Tetragonal TiZrMn from first principles

TiZrMn was derived from TiTaMn (I4mm) by replacing Ta by Zr.

r2SCAN: meta-GGA DFT (VASP), gave the structure
HSE06: hybrid DFT (VASP), at the r2SCAN geometry
PBEsol: plane-wave DFT (GPAW), relaxed for itself

Computing times, on virtual CPUs of a shared Intel Xeon server
Method | k-points | One run
r2SCAN (VASP) | 13×13×13 | not given
r2SCAN (GPAW) | 13×13×13 | 2.4 min on 8 CPUs
PBEsol (GPAW) | 13×13×13 | 2 min on 4 CPUs
LAK (VASP) | 13×13×13 | not given
SCAN+rVV10 (VASP) | 13×13×13 | not given
HSE06 (VASP) | 10×10×10 | not given
RPA@r2SCAN (VASP) | n/a | not given
One run is the wall time to compute the 3-atom cell from scratch, at fixed geometry with those k-points, plus any analysis of its bands, orbitals and charges, which differs between methods. HSE06 (VASP) takes its exact exchange from every second k-point along each axis. The RPA's time for a cell covers about twenty starts of its program, on the primitive cell and several k-meshes, which count as one run.

The properties listed below are for a state with no moment on Mn. The formation energy's elemental references include antiferromagnetic fcc Mn. The Fermi velocity is from interpolated bands, which at times puts it 10 to 20% too low. HSE06 tends to make a metal's bands too wide and its moments too large, so a GGA is often nearer to measurement. The density of states is a broadened average over interpolated bands, and can be 20% or more from the value at the Fermi level itself.

Property | r2SCAN | HSE06 | PBEsol
Formation energy (eV/atom) | 0.066 | n/a | −0.080
Volume per atom (Å³) | 16.42 | n/a | 15.79
Density of states at E_F (states/eV per atom) | 1.27 | 0.87 | 1.48
Mean Fermi velocity (10⁵ m/s) | 2.3 | 3.6 | 2.0

It has no band gap in r2SCAN, and the states at the Fermi level are mainly Ti d, Mn d and Zr d. It has none in HSE06 either.

At 0 K, the machine-learned potential MACE-MPA-0 finds no imaginary vibration in a supercell of 12 atoms. In r2SCAN it is unstable against its elements. The RPA's numerical error is about 5 meV per atom in a crystal with a clear gap and 15 in one without, or at times three times that, so it doesn't resolve smaller differences. Its formation energies count from magnetic elements whose own energies can be 0.1 to 0.2 eV per atom off. In RPA@r2SCAN (VASP), at the r2SCAN geometry, this crystal's formation energy from the elements is −0.043 eV/atom.

The crystal is tetragonal (I4mm). Its primitive cell in JSON:
{"lattice_angstrom": [[0.0, -3.1256, 0.0], [-3.1256, 0.0, 0.0], [1.5628, -1.5628, -5.0432]], "species": ["Ti", "Mn", "Zr"], "fractional": [[0.0128, 0.9872, 0.9743], [0.6428, 0.3572, 0.7144], [0.3046, 0.6954, 0.3909]]}